Relaxed structures: PtN2

The amount of Mn in PtN2 was varied, by putting it in place of one Pt atom in cells of 48, 24 and 12 atoms. In each cell the atoms and the lattice relaxed.

PtN2 (Pa-3), relaxed in LDA (GPAW):
{"group": "Pa-3", "cell": {"a": 4.752}, "sites": [["N", "8c", 0.0855, 0.5855, 0.9145], ["Pt", "4a", 0, 0, 0]]}

Mn substituting for Pt in PtN2 (Pa-3), 6.25% Mn, spin-polarized, relaxed in HSE06 (our DFT code):
{"group": "R-3", "cell": {"a": 13.516, "c": 8.275}, "sites": [["Mn", "3a", 0, 0, 0], ["N", "6c", 0, 0, 0.4146], ["N", "18f", 0, 0.5, 0.4146], ["N", "18f", 0.0263, 0.889, 0.137], ["N", "18f", 0.0265, 0.3883, 0.1381], ["N", "18f", 0.0285, 0.807, 0.4715], ["N", "18f", 0.0548, 0.1943, 0.1943], ["Pt", "9e", 0, 0.5, 0], ["Pt", "18f", 0.0001, 0.2498, 0.0001], ["Pt", "18f", 0.0831, 0.9167, 0.667]]}

Mn substituting for Pt in PtN2 (Pa-3), 6.25% Mn, spin-polarized, relaxed in PBEsol (our DFT code):
{"group": "R-3", "cell": {"a": 13.555, "c": 8.297}, "sites": [["Mn", "3a", 0, 0, 0], ["N", "6c", 0, 0, 0.4148], ["N", "18f", 0, 0.5, 0.4149], ["N", "18f", 0.0263, 0.8899, 0.136], ["N", "18f", 0.0267, 0.3884, 0.1381], ["N", "18f", 0.0285, 0.8068, 0.4716], ["N", "18f", 0.0549, 0.194, 0.1939], ["Pt", "9e", 0, 0.5, 0], ["Pt", "18f", 0.0001, 0.2497, 0.0001], ["Pt", "18f", 0.0831, 0.9167, 0.6672]]}

Mn substituting for Pt in PtN2 (Pa-3), 6.25% Mn, spin-polarized, relaxed in r2SCAN (our DFT code):
{"group": "R-3", "cell": {"a": 13.618, "c": 8.337}, "sites": [["Mn", "3a", 0, 0, 0], ["N", "6c", 0, 0, 0.415], ["N", "18f", 0, 0.5, 0.4151], ["N", "18f", 0.0265, 0.8896, 0.1367], ["N", "18f", 0.0268, 0.3884, 0.1382], ["N", "18f", 0.0284, 0.8066, 0.4717], ["N", "18f", 0.0549, 0.194, 0.194], ["Pt", "9e", 0, 0.5, 0], ["Pt", "18f", 0.0001, 0.2497, 0.0001], ["Pt", "18f", 0.0831, 0.9167, 0.6671]]}

Mn substituting for Pt in PtN2 (Pa-3), 12.5% Mn, spin-polarized, relaxed in HSE06 (our DFT code):
{"group": "R-3", "cell": {"a": 6.751, "c": 16.53}, "sites": [["Mn", "3a", 0, 0, 0], ["N", "6c", 0, 0, 0.2073], ["N", "6c", 0, 0, 0.2928], ["N", "18f", 0.0523, 0.7779, 0.0685], ["N", "18f", 0.0542, 0.7762, 0.5695], ["Pt", "3b", 0, 0, 0.5], ["Pt", "9d", 0, 0.5, 0.5], ["Pt", "9e", 0, 0.5, 0]]}

Mn substituting for Pt in PtN2 (Pa-3), 12.5% Mn, spin-polarized, relaxed in PBEsol (our DFT code):
{"group": "R-3", "cell": {"a": 6.768, "c": 16.56}, "sites": [["Mn", "3a", 0, 0, 0], ["N", "6c", 0, 0, 0.2075], ["N", "6c", 0, 0, 0.2928], ["N", "18f", 0.0524, 0.7798, 0.068], ["N", "18f", 0.0547, 0.6115, 0.2363], ["Pt", "3b", 0, 0, 0.5], ["Pt", "9d", 0, 0.5, 0.5], ["Pt", "9e", 0, 0.5, 0]]}

Mn substituting for Pt in PtN2 (Pa-3), 12.5% Mn, spin-polarized, relaxed in r2SCAN (our DFT code):
{"group": "R-3", "cell": {"a": 6.8, "c": 16.648}, "sites": [["Mn", "3a", 0, 0, 0], ["N", "6c", 0, 0, 0.2076], ["N", "6c", 0, 0, 0.2926], ["N", "18f", 0.0527, 0.7792, 0.0683], ["N", "18f", 0.0548, 0.6115, 0.2363], ["Pt", "3b", 0, 0, 0.5], ["Pt", "9d", 0, 0.5, 0.5], ["Pt", "9e", 0, 0.5, 0]]}

Mn substituting for Pt in PtN2 (Pa-3), 25% Mn, spin-polarized, relaxed in HSE06 (our DFT code):
{"group": "R-3", "cell": {"a": 6.745, "c": 8.255}, "sites": [["Mn", "3a", 0, 0, 0], ["N", "6c", 0, 0, 0.4146], ["N", "18f", 0.0539, 0.2767, 0.8619], ["Pt", "9e", 0, 0.5, 0]]}

Mn substituting for Pt in PtN2 (Pa-3), 25% Mn, spin-polarized, relaxed in PBEsol (our DFT code):
{"group": "R-3", "cell": {"a": 6.752, "c": 8.25}, "sites": [["Mn", "3a", 0, 0, 0], ["N", "6c", 0, 0, 0.4146], ["N", "18f", 0.0542, 0.2747, 0.8632], ["Pt", "9e", 0, 0.5, 0]]}

Mn substituting for Pt in PtN2 (Pa-3), 25% Mn, spin-polarized, relaxed in r2SCAN (our DFT code):
{"group": "R-3", "cell": {"a": 6.787, "c": 8.303}, "sites": [["Mn", "3a", 0, 0, 0], ["N", "6c", 0, 0, 0.4149], ["N", "18f", 0.0544, 0.2756, 0.8625], ["Pt", "9e", 0, 0.5, 0]]}

Mn substituting for Pt in PtN2 (Pa-3), 25% Mn, spin-polarized, relaxed in LDA (GPAW):
{"group": "R-3", "cell": {"a": 6.686, "c": 8.167}, "sites": [["Mn", "3a", 0, 0, 0], ["N", "6c", 0, 0, 0.4142], ["N", "18f", 0.0537, 0.2743, 0.8634], ["Pt", "9e", 0, 0.5, 0]]}
